Relaxed structures: Mg2HgZn2S5

One point defect at a time was put into Mg2HgZn2S5: Mg vacancy (site 1 of 2); S vacancy (next to 3 Mg and 1 Zn). The perfect cell has 30 atoms. Its lattice was held, and the atoms relaxed.

Mg2HgZn2S5 (Cm), relaxed in PBEsol (VASP):
{"group": "Cm", "cell": {"a": 6.821, "b": 3.939, "c": 16.338, "beta": 98.01}, "sites": [["Hg", "2a", 0.0323, 0.5, 0.595], ["Mg", "2a", 0.1293, 0, 0.3895], ["Mg", "2a", 0.271, 0, 0.8119], ["S", "2a", 0.079, 0, 0.2382], ["S", "2a", 0.1833, 0.5, 0.0501], ["S", "2a", 0.2209, 0, 0.6611], ["S", "2a", 0.4549, 0.5, 0.8633], ["S", "2a", 0.4795, 0, 0.4401], ["Zn", "2a", 0.0024, 0, 0.0069], ["Zn", "2a", 0.2308, 0.5, 0.1939]]}

A neutral Mg vacancy (site 1 of 2) in Mg2HgZn2S5 (Cm), 30-atom cell, spin-polarized, relaxed in PBEsol (VASP):
29
Lattice="5.9072 3.4105 0.0005 5.9077 -3.4113 0.0003 -1.9701 -1.1375 -16.1788" pbc="T T T"
S 1.979 -1.14 -13.985
S 5.91 -1.128 -13.984
S 3.934 2.271 -13.976
Mg 0.003 0.002 -13.173
Mg 3.941 0.001 -13.128
Mg 7.879 0.001 -13.128
S 0.001 0.001 -10.706
S 3.937 -0.002 -10.652
S 7.875 -0.001 -10.651
Hg 3.957 -2.288 -9.481
Hg 1.951 1.126 -9.477
Hg 5.904 1.159 -9.481
S 4.07 -2.353 -7.067
S 1.827 1.055 -7.065
S 5.905 1.29 -7.067
Mg 3.934 -0.001 -6.366
Mg 7.874 -0.004 -6.366
S -0.002 -0.001 -3.853
S 3.938 -0.001 -3.884
S 7.876 -0.001 -3.884
Zn 5.906 -1.161 -3.209
Zn 1.948 -1.126 -3.21
Zn 3.956 2.284 -3.207
S 1.968 -1.133 -0.84
S 5.91 -1.14 -0.84
S 3.939 2.274 -0.839
Zn 3.943 -0.001 -0.152
Zn 7.878 0.004 -0.152
Zn -0.002 -0.001 -0.143

A neutral S vacancy (next to 3 Mg and 1 Zn) in Mg2HgZn2S5 (Cm), 30-atom cell, relaxed in PBEsol (VASP):
29
Lattice="5.9072 3.4105 0.0005 5.9077 -3.4113 0.0003 -1.9701 -1.1375 -16.1788" pbc="T T T"
Zn 3.936 2.272 -15.813
S 1.966 -1.138 -13.939
S 5.905 -1.14 -13.939
Mg -0.163 -0.094 -13.279
Mg 8.038 -0.096 -13.292
Mg 3.936 0.187 -13.293
S -0.024 -0.014 -10.809
S 3.94 0.033 -10.823
S 7.907 -0.016 -10.822
Hg 3.936 -2.254 -9.703
Hg 1.964 1.134 -9.699
Hg 5.924 1.125 -9.702
S 3.93 -2.263 -7.172
S 1.972 1.139 -7.171
S 5.913 1.123 -7.172
Mg -0.004 -0.002 -6.334
Mg 3.938 0.003 -6.285
Mg 7.879 -0.002 -6.285
S -0.002 -0.001 -3.859
S 3.936 -0.001 -3.799
S 7.875 -0.002 -3.798
Zn 5.906 -1.168 -3.058
Zn 1.942 -1.123 -3.058
Zn 3.961 2.287 -3.057
S 5.906 -1.19 -0.711
S 1.922 -1.112 -0.711
S 3.982 2.299 -0.711
Zn 3.937 -0.001 -0.094
Zn 7.875 -0.002 -0.094
